Relaxed structures: Fe4Ni5

In Fe4Ni5, every Fe atom was replaced by Mn, Ru, Pd or Pt. Each began in the structure of Fe4Ni5, and the atoms and the lattice relaxed within its symmetry.

Ru4Ni5 (I4/m), spin-polarized, unstable to distortion according to a learned potential, relaxed in r2SCAN (doubtful):
{"group": "I4/m", "cell": {"a": 9.108, "c": 2.642}, "sites": [["Ni", "2a", 0, 0, 0], ["Ni", "8h", 0.1419, 0.8216, 0.5], ["Ru", "8h", 0.0466, 0.3342, 0]]}

Pd4Ni5 (I4/m), spin-polarized, unstable to distortion according to a learned potential, relaxed in r2SCAN:
{"group": "I4/m", "cell": {"a": 9.259, "c": 2.71}, "sites": [["Ni", "2a", 0, 0, 0], ["Ni", "8h", 0.1383, 0.8221, 0.5], ["Pd", "8h", 0.0426, 0.3224, 0]]}

Pt4Ni5 (I4/m), spin-polarized, unstable to distortion according to a learned potential, relaxed in r2SCAN:
{"group": "I4/m", "cell": {"a": 9.374, "c": 2.693}, "sites": [["Ni", "2a", 0, 0, 0], ["Ni", "8h", 0.1368, 0.8221, 0.5], ["Pt", "8h", 0.044, 0.3208, 0]]}

Ru4Ni5 (I4/m), held on the lattice of Fe4Ni5, relaxed in PBEsol:
{"group": "I4/m", "cell": {"a": 8.657, "c": 2.603}, "sites": [["Ni", "2a", 0, 0, 0], ["Ni", "8h", 0.1418, 0.8218, 0.5], ["Ru", "8h", 0.0449, 0.331, 0]]}

Ru4Ni5 (I4/m), held on the lattice of Fe4Ni5, relaxed in r2SCAN:
{"group": "I4/m", "cell": {"a": 8.691, "c": 2.665}, "sites": [["Ni", "2a", 0, 0, 0], ["Ni", "8h", 0.141, 0.8229, 0.5], ["Ru", "8h", 0.0449, 0.3309, 0]]}
